Crystal record: SrPt3Ga4 (P4/mmm)

The starting structure is a calculated one from the Alexandria database (agm006101067).

Our DFT code relaxed the cell in r2SCAN, with our DFT code's soft PAW datasets, plane waves to 500 eV, Gaussian smearing of 0.1 eV. A copy was also relaxed with PBEsol (our DFT code), the machine-learned potential PET-OMat-S and the hybrid HSE06 (our DFT code).

Computing times, on virtual CPUs of a shared AMD EPYC server
Method | k-points | One run
r2SCAN (our DFT code) | 8×8×4 | 61 s on 1 CPU
r2SCAN (VASP) | 8×8×4 | not given
PBEsol (our DFT code) | 8×8×4 | 40 s on 1 CPU
r2SCAN+SOC (our DFT code) | 8×8×4 | 1.8 min on 2 CPUs
HSE06 (our DFT code) | 8×8×4 | 95 s on 6 CPUs
HISS (our DFT code) | 8×8×4 | 51 s on 6 CPUs
PET-OMat-S | n/a | under 1 s on 1 CPU
One run is the wall time to compute the 8-atom cell from scratch, at fixed geometry with those k-points, plus any analysis of its bands, orbitals and charges, which differs between methods.

HSE06 tends to make a metal's bands too wide and its moments too large, so a GGA is often nearer to measurement. The density of states is a broadened average over interpolated bands, and can be 20% or more from the value at the Fermi level itself.

The crystal is tetragonal (P4/mmm). Its primitive cell in JSON:
{"lattice_angstrom": [[4.3036, 0.0, 0.0], [0.0, 4.3036, 0.0], [0.0, 0.0, 8.2483]], "species": ["Ga", "Ga", "Ga", "Ga", "Sr", "Pt", "Pt", "Pt"], "fractional": [[0.0, 0.5, 0.3275], [0.0, 0.5, 0.6725], [0.5, 0.0, 0.3275], [0.5, 0.0, 0.6725], [0.0, 0.0, 0.0], [0.0, 0.0, 0.5], [0.5, 0.5, 0.1672], [0.5, 0.5, 0.8328]]}

At 0 K, PBEsol finds no imaginary vibration at the zone centre.

Method | Formation energy (eV/atom) | Bulk modulus (GPa) | Density of states within 0.4 eV of E_F (states/eV per atom) | Shear modulus (GPa)
r2SCAN | −0.797 | n/a | 0.40 | n/a
PBEsol | −0.719 | 112 | 0.43 | 24
PET-OMat-S | −0.728 | 92 | n/a | 21
HSE06 | −0.826 | 103 | 0.35 | 24